Relaxed structures: Pb2SSe

Biaxial strain was applied to Pb2SSe in the (001) plane. Positive strain is tensile. The atoms and the rest of the lattice relaxed, so that the only stress is the imposed one.

Pb2SSe (P4/mmm), -2.4% biaxial strain in the (001) plane, relaxed in PBE (VASP):
{"group": "P4/mmm", "cell": {"a": 4.223, "c": 6.152}, "sites": [["Pb", "1a", 0, 0, 0], ["Pb", "1d", 0.5, 0.5, 0.5], ["S", "1b", 0, 0, 0.5], ["Se", "1c", 0.5, 0.5, 0]]}

Pb2SSe (P4/mmm), -1.2% biaxial strain in the (001) plane, relaxed in PBE (VASP):
{"group": "P4/mmm", "cell": {"a": 4.275, "c": 6.133}, "sites": [["Pb", "1a", 0, 0, 0], ["Pb", "1d", 0.5, 0.5, 0.5], ["S", "1b", 0, 0, 0.5], ["Se", "1c", 0.5, 0.5, 0]]}

Pb2SSe (P4/mmm), +1.2% biaxial strain in the (001) plane, relaxed in PBE (VASP):
{"group": "P4/mmm", "cell": {"a": 4.379, "c": 6.096}, "sites": [["Pb", "1a", 0, 0, 0], ["Pb", "1d", 0.5, 0.5, 0.5], ["S", "1b", 0, 0, 0.5], ["Se", "1c", 0.5, 0.5, 0]]}

Pb2SSe (P4/mmm), +2.4% biaxial strain in the (001) plane, relaxed in PBE (VASP):
{"group": "P4/mmm", "cell": {"a": 4.431, "c": 6.078}, "sites": [["Pb", "1a", 0, 0, 0], ["Pb", "1d", 0.5, 0.5, 0.5], ["S", "1b", 0, 0, 0.5], ["Se", "1c", 0.5, 0.5, 0]]}

Pb2SSe (P4/mmm), +2.4% biaxial strain in the (001) plane, other dimensions held, relaxed in PBE (VASP):
{"group": "P4/mmm", "cell": {"a": 4.431, "c": 6.114}, "sites": [["Pb", "1a", 0, 0, 0], ["Pb", "1d", 0.5, 0.5, 0.5], ["S", "1b", 0, 0, 0.5], ["Se", "1c", 0.5, 0.5, 0]]}
